Relaxed structures: Fe3Co4NiB4

One point defect at a time was put into Fe3Co4NiB4: Ni-on-Fe antisite (next to 4 B, 8 Co, 2 Fe and 1 Ni); Fe-on-Co antisite (next to 4 B, 3 Co, 5 Fe and 3 Ni); Ni-on-Co antisite (next to 4 B, 3 Co, 5 Fe and 3 Ni). The perfect cell has 36 atoms. Its lattice was held, and the atoms relaxed.

Fe3Co4NiB4 (Cmm2), spin-polarized, relaxed in r2SCAN+rVV10:
{"group": "Cmm2", "cell": {"a": 4.13, "b": 7.192, "c": 7.051}, "sites": [["B", "4c", 0.25, 0.25, 0.247], ["B", "4c", 0.25, 0.25, 0.7498], ["Co", "4e", 0, 0.1647, 0.4989], ["Co", "4e", 0, 0.3378, 0.0022], ["Fe", "2a", 0, 0, 0.8352], ["Fe", "2b", 0, 0.5, 0.3371], ["Fe", "2b", 0, 0.5, 0.6647], ["Ni", "2a", 0, 0, 0.1671]]}

A neutral Ni-on-Fe antisite (next to 4 B, 8 Co, 2 Fe and 1 Ni) in Fe3Co4NiB4 (Cmm2), 36-atom cell, spin-polarized, relaxed in r2SCAN:
{"group": "Cmm2", "cell": {"a": 7.208, "b": 12.424, "c": 7.065}, "sites": [["B", "4c", 0.25, 0.25, 0.2495], ["B", "4c", 0.25, 0.25, 0.7537], ["B", "8f", 0.2457, 0.0813, 0.2488], ["B", "8f", 0.2483, 0.0823, 0.7532], ["Co", "4d", 0.1621, 0.5, 0.9981], ["Co", "4d", 0.1658, 0, 0.5006], ["Co", "8f", 0.1634, 0.1674, 0.9992], ["Co", "8f", 0.1647, 0.3331, 0.5004], ["Fe", "2b", 0, 0.5, 0.3344], ["Fe", "2b", 0, 0.5, 0.6627], ["Fe", "4e", 0, 0.1672, 0.6639], ["Fe", "4e", 0, 0.1681, 0.3358], ["Fe", "4e", 0, 0.3337, 0.1651], ["Ni", "2a", 0, 0, 0.1666], ["Ni", "2a", 0, 0, 0.8319], ["Ni", "4e", 0, 0.3339, 0.8324]]}

A neutral Ni-on-Fe antisite (next to 4 B, 8 Co, 2 Fe and 1 Ni) in Fe3Co4NiB4 (Cmm2), 36-atom cell, spin-polarized, relaxed in PBEsol:
{"group": "Cmm2", "cell": {"a": 7.086, "b": 12.435, "c": 6.945}, "sites": [["B", "4c", 0.25, 0.25, 0.2489], ["B", "4c", 0.25, 0.25, 0.7522], ["B", "8f", 0.2478, 0.0831, 0.2481], ["B", "8f", 0.2494, 0.0832, 0.7517], ["Co", "4d", 0.1634, 0.5, 0.9983], ["Co", "4d", 0.1664, 0, 0.5], ["Co", "8f", 0.1637, 0.1671, 0.9993], ["Co", "8f", 0.1663, 0.3334, 0.5001], ["Fe", "2b", 0, 0.5, 0.334], ["Fe", "2b", 0, 0.5, 0.6622], ["Fe", "4e", 0, 0.167, 0.6637], ["Fe", "4e", 0, 0.1687, 0.3361], ["Fe", "4e", 0, 0.3335, 0.1696], ["Ni", "2a", 0, 0, 0.1686], ["Ni", "2a", 0, 0, 0.8319], ["Ni", "4e", 0, 0.3336, 0.8344]]}

A neutral Ni-on-Fe antisite (next to 4 B, 8 Co, 2 Fe and 1 Ni) in Fe3Co4NiB4 (Cmm2), 36-atom cell, spin-polarized, relaxed in r2SCAN+rVV10:
{"group": "Cmm2", "cell": {"a": 7.192, "b": 12.389, "c": 7.051}, "sites": [["B", "4c", 0.25, 0.25, 0.2494], ["B", "4c", 0.25, 0.25, 0.7537], ["B", "8f", 0.2459, 0.0813, 0.2487], ["B", "8f", 0.2484, 0.0823, 0.7531], ["Co", "4d", 0.162, 0.5, 0.9981], ["Co", "4d", 0.1655, 0, 0.5006], ["Co", "8f", 0.1631, 0.1674, 0.9992], ["Co", "8f", 0.1646, 0.3331, 0.5004], ["Fe", "2b", 0, 0.5, 0.3346], ["Fe", "2b", 0, 0.5, 0.6626], ["Fe", "4e", 0, 0.1672, 0.6638], ["Fe", "4e", 0, 0.1681, 0.3361], ["Fe", "4e", 0, 0.3337, 0.165], ["Ni", "2a", 0, 0, 0.1664], ["Ni", "2a", 0, 0, 0.8322], ["Ni", "4e", 0, 0.3339, 0.8327]]}

A neutral Fe-on-Co antisite (next to 4 B, 3 Co, 5 Fe and 3 Ni) in Fe3Co4NiB4 (Cmm2), 36-atom cell, spin-polarized, relaxed in r2SCAN:
36
Lattice="0 0 -7.0652 0 -7.2076 0 -6.212 3.6038 0" pbc="T T T"
Co -0.001 -4.774 -7.051
Co -4.141 -2.411 -7.053
Co -2.069 -1.17 -7.051
Co -6.211 1.176 -7.048
Co -2.072 1.176 -7.048
Ni -0.004 -7.203 -5.881
Ni -2.067 -3.599 -5.881
Ni -4.141 0.013 -5.878
B -3.085 -5.404 -5.292
B -1.034 -5.408 -5.317
B -5.175 -1.803 -5.314
B -3.107 -1.803 -5.314
B -1.037 -1.804 -5.317
B -5.198 1.804 -5.292
Fe -4.141 -3.614 -4.692
Fe -6.21 -0.005 -4.683
Fe -2.073 -0.005 -4.683
Co -2.067 -4.792 -3.542
Co -6.211 -2.415 -3.541
Co -2.071 -2.415 -3.541
Co -4.141 -1.188 -3.535
Co -0.004 -1.188 -3.542
Co -4.141 1.192 -3.532
Fe -4.141 -3.608 -2.377
Fe -0.003 -3.611 -2.369
Fe -2.068 -0.007 -2.369
B -3.072 -5.41 -1.795
B -1.034 -5.408 -1.768
B -5.178 -1.803 -1.769
B -3.105 -1.803 -1.769
B -1.037 -1.805 -1.768
B -5.211 1.797 -1.795
Fe -2.074 -3.612 -1.163
Fe -4.141 0.018 -1.154
Fe -6.208 3.596 -1.163
Fe -4.141 -4.781 -0.019

A neutral Fe-on-Co antisite (next to 4 B, 3 Co, 5 Fe and 3 Ni) in Fe3Co4NiB4 (Cmm2), 36-atom cell, spin-polarized, relaxed in PBEsol:
36
Lattice="0 0 -6.9448 0 -7.0865 0 -6.2175 3.5432 0" pbc="T T T"
Fe -4.145 -4.705 -6.942
Co 0 -4.704 -6.932
Co -4.145 -2.374 -6.936
Co -0.002 -2.381 -6.933
Co -2.073 -1.161 -6.932
Co -2.071 1.162 -6.933
Ni -0.004 -7.079 -5.799
Ni -2.069 -3.535 -5.799
Ni -4.145 0.02 -5.798
B -3.084 -5.311 -5.204
B -1.038 -5.314 -5.221
B -5.177 -1.773 -5.22
B -3.113 -1.773 -5.22
B -1.035 -1.77 -5.221
B -5.206 1.775 -5.204
Fe -4.145 -3.558 -4.615
Fe -6.214 -0.003 -4.604
Fe -2.076 -0.003 -4.604
Co -2.069 -4.723 -3.469
Co -6.216 -2.365 -3.475
Co -2.074 -2.365 -3.475
Co -4.145 -1.177 -3.471
Co -0.003 -1.179 -3.469
Co -4.145 1.178 -3.47
Fe -4.145 -3.545 -2.329
Fe -0.004 -3.548 -2.324
Fe -2.069 -0.005 -2.324
B -3.091 -5.319 -1.741
B -1.034 -5.317 -1.724
B -5.189 -1.774 -1.727
B -3.101 -1.774 -1.727
B -1.039 -1.774 -1.724
B -5.199 1.768 -1.741
Fe -2.076 -3.547 -1.181
Fe -4.145 0.008 -1.174
Fe -6.214 3.539 -1.181

A neutral Fe-on-Co antisite (next to 4 B, 3 Co, 5 Fe and 3 Ni) in Fe3Co4NiB4 (Cmm2), 36-atom cell, spin-polarized, relaxed in r2SCAN+rVV10:
36
Lattice="0 0 -7.0508 0 -7.1916 0 -6.1947 3.5958 0" pbc="T T T"
Co -0.001 -4.762 -7.037
Co -4.13 -2.407 -7.039
Co -2.064 -1.166 -7.037
Co -6.194 1.172 -7.034
Co -2.066 1.172 -7.034
Ni -0.004 -7.188 -5.87
Ni -2.061 -3.592 -5.87
Ni -4.13 0.013 -5.868
B -3.078 -5.392 -5.281
B -1.03 -5.396 -5.305
B -5.161 -1.799 -5.303
B -3.099 -1.799 -5.303
B -1.035 -1.8 -5.305
B -5.182 1.8 -5.281
Fe -4.13 -3.606 -4.682
Fe -6.193 -0.005 -4.673
Fe -2.067 -0.005 -4.673
Co -2.061 -4.78 -3.534
Co -6.194 -2.411 -3.534
Co -2.066 -2.411 -3.534
Co -4.13 -1.184 -3.528
Co -0.004 -1.184 -3.534
Co -4.13 1.188 -3.525
Fe -4.13 -3.6 -2.374
Fe -0.003 -3.602 -2.365
Fe -2.062 -0.006 -2.365
B -3.065 -5.398 -1.791
B -1.03 -5.397 -1.764
B -5.163 -1.799 -1.765
B -3.096 -1.799 -1.765
B -1.035 -1.801 -1.764
B -5.194 1.793 -1.791
Fe -2.068 -3.604 -1.159
Fe -4.13 0.018 -1.15
Fe -6.191 3.587 -1.159
Fe -4.13 -4.768 -0.019

A neutral Ni-on-Co antisite (next to 4 B, 3 Co, 5 Fe and 3 Ni) in Fe3Co4NiB4 (Cmm2), 36-atom cell, spin-polarized, relaxed in r2SCAN:
36
Lattice="0 0 -7.0652 0 -7.2076 0 -6.212 3.6038 0" pbc="T T T"
Co -0.001 -4.773 -7.05
Co -4.141 -2.422 -7.041
Co -0.006 -2.441 -7.04
Co -2.07 -1.169 -7.05
Co -2.065 1.163 -7.04
Ni -2.072 -3.615 -5.882
Ni -4.141 -0.011 -5.88
Ni -6.21 3.593 -5.882
B -1.032 -5.408 -5.32
B -5.19 -1.804 -5.32
B -3.093 -1.804 -5.32
B -1.039 -1.804 -5.32
B -5.178 1.801 -5.322
B -3.105 1.801 -5.322
Fe -4.141 -3.591 -4.679
Fe -0.002 -3.604 -4.688
Fe -2.069 0 -4.688
Co -0.001 -6.018 -3.538
Co -2.069 -4.792 -3.545
Co -2.069 -2.414 -3.538
Co -4.141 -1.191 -3.539
Co -0.001 -1.188 -3.545
Co -4.141 1.197 -3.545
Fe -4.141 -3.602 -2.361
Fe -6.211 0.003 -2.371
Fe -2.072 0.003 -2.371
B -3.092 -5.402 -1.771
B -1.038 -5.404 -1.767
B -5.177 -1.798 -1.766
B -3.106 -1.798 -1.766
B -1.032 -1.8 -1.767
B -5.19 1.805 -1.771
Fe -0.001 -7.2 -1.165
Fe -2.07 -3.597 -1.165
Fe -4.141 0.005 -1.166
Ni -4.141 -4.796 -0.002

A neutral Ni-on-Co antisite (next to 4 B, 3 Co, 5 Fe and 3 Ni) in Fe3Co4NiB4 (Cmm2), 36-atom cell, spin-polarized, relaxed in PBEsol:
36
Lattice="0 0 -6.9448 0 -7.0865 0 -6.2175 3.5432 0" pbc="T T T"
Co -4.145 -2.36 -6.938
Co -0.013 -2.388 -6.933
Co -6.216 -1.161 -6.931
Co -2.074 -1.161 -6.931
Co -2.059 1.155 -6.933
Ni -2.076 -3.545 -5.796
Ni -4.145 0.011 -5.799
Ni -6.214 3.541 -5.796
B -3.101 -5.315 -5.213
B -1.04 -5.316 -5.221
B -5.177 -1.773 -5.221
B -3.113 -1.773 -5.221
B -1.033 -1.773 -5.221
B -5.189 1.771 -5.213
Fe -4.145 -3.546 -4.597
Fe 0 -3.545 -4.608
Fe -2.072 -0.002 -4.608
Co 0.001 -5.906 -3.472
Co -2.071 -4.721 -3.473
Co -2.073 -2.363 -3.472
Co -4.145 -1.176 -3.474
Co -0.001 -1.178 -3.473
Co -4.145 1.18 -3.466
Fe -4.145 -3.543 -2.33
Fe -0.004 -3.547 -2.323
Fe -2.068 -0.003 -2.323
B -3.093 -5.316 -1.732
B -1.038 -5.317 -1.723
B -5.178 -1.77 -1.725
B -3.112 -1.77 -1.725
B -1.034 -1.774 -1.723
B -5.197 1.77 -1.732
Fe -6.214 -3.542 -1.18
Fe -2.076 -3.542 -1.18
Fe -4.145 0.003 -1.184
Ni -4.145 -4.714 -0.005

A neutral Ni-on-Co antisite (next to 4 B, 3 Co, 5 Fe and 3 Ni) in Fe3Co4NiB4 (Cmm2), 36-atom cell, spin-polarized, relaxed in r2SCAN+rVV10:
36
Lattice="0 0 -7.0508 0 -7.1916 0 -6.1947 3.5958 0" pbc="T T T"
Co -0.001 -4.761 -7.036
Co -4.13 -2.418 -7.027
Co -0.005 -2.437 -7.027
Co -2.064 -1.165 -7.036
Co -2.06 1.159 -7.027
Ni -2.067 -3.606 -5.872
Ni -4.13 -0.011 -5.87
Ni -6.193 3.585 -5.872
B -1.03 -5.396 -5.309
B -5.175 -1.8 -5.309
B -3.084 -1.8 -5.309
B -1.035 -1.8 -5.309
B -5.164 1.797 -5.311
B -3.096 1.797 -5.311
Fe -4.13 -3.584 -4.669
Fe -0.002 -3.596 -4.677
Fe -2.063 0 -4.677
Co -0.001 -6.006 -3.531
Co -2.064 -4.78 -3.537
Co -2.064 -2.41 -3.531
Co -4.13 -1.187 -3.531
Co -0.001 -1.184 -3.537
Co -4.13 1.193 -3.538
Fe -4.13 -3.594 -2.358
Fe -6.194 0.003 -2.367
Fe -2.066 0.003 -2.367
B -3.084 -5.391 -1.767
B -1.035 -5.392 -1.762
B -5.163 -1.794 -1.762
B -3.096 -1.794 -1.762
B -1.03 -1.796 -1.762
B -5.175 1.801 -1.767
Fe -0.001 -7.185 -1.161
Fe -2.064 -3.589 -1.161
Fe -4.13 0.005 -1.162
Ni -4.13 -4.783 -0.002
